Crystal record: P2IBr (Cm)

This crystal was built from Bi2IBr (Cm; itself made from BiI by substitution) by replacing Bi by P.

We optimised the atoms and lattice with plane-wave PBE+D3(BJ) in GPAW, keeping the symmetry. We then ran PBE+D3 (VASP) on the result. For comparison we relaxed it with the machine-learned potential PET-OMat-S+D3(BJ).

Computing times, on virtual CPUs of a shared server
Method | k-points | One run
PBE+D3(BJ) (GPAW) | 8×8×4 | 4.8 min on 2 CPUs
PBE+D3 (VASP) | 8×8×4 | not given
PET-OMat-S+D3(BJ) | n/a | under 1 s on 1 CPU
One run is the wall time to compute the 8-atom cell from scratch, at fixed geometry with those k-points, plus any analysis of its bands, orbitals and charges, which differs between methods.

A machine-learned potential finds that this structure, once disturbed, distorts and gains at least 9 meV per atom. Spin-orbit coupling is left out of the properties listed below, though the crystal holds I. The formation energy's elemental references include the Br2 molecule, the I2 molecule and orthorhombic P.

The crystal is monoclinic (Cm). Its primitive cell in POSCAR format:
P2IBr
1.0
6.8646 -1.8189 0.2037
6.8646 1.8189 0.2037
-2.46 0 8.6124
Br I P
2 2 4
Direct
0.4206 0.4206 0.7826
0.1451 0.1451 0.641
0.5637 0.5637 0.2064
0.8686 0.8686 0.3738
0.8029 0.8029 0.9903
0.2172 0.2172 0.2699
0.7831 0.7831 0.7278
0.1989 0.1989 0.0082

At 0 K, PET-OMat-S+D3(BJ) finds it unstable, with imaginary vibration at the zone centre (down to 100i cm⁻¹).

Band gap (eV): PBE+D3(BJ) gives 0.72, PBE+D3 gives 0.73
Formation energy (eV/atom): PBE+D3(BJ) gives −0.198, PET-OMat-S+D3(BJ) gives −0.218
Volume per atom (Å³): PBE+D3(BJ) gives 27.11, PET-OMat-S+D3(BJ) gives 27.11
Harmonic-mean electron mass (m_e): PBE+D3 gives 0.325

In PBE+D3(BJ) the gap is nearly direct; the valence edge is mainly I p and P p. mBJ in the program VASP has no result, as it failed a test of convergence.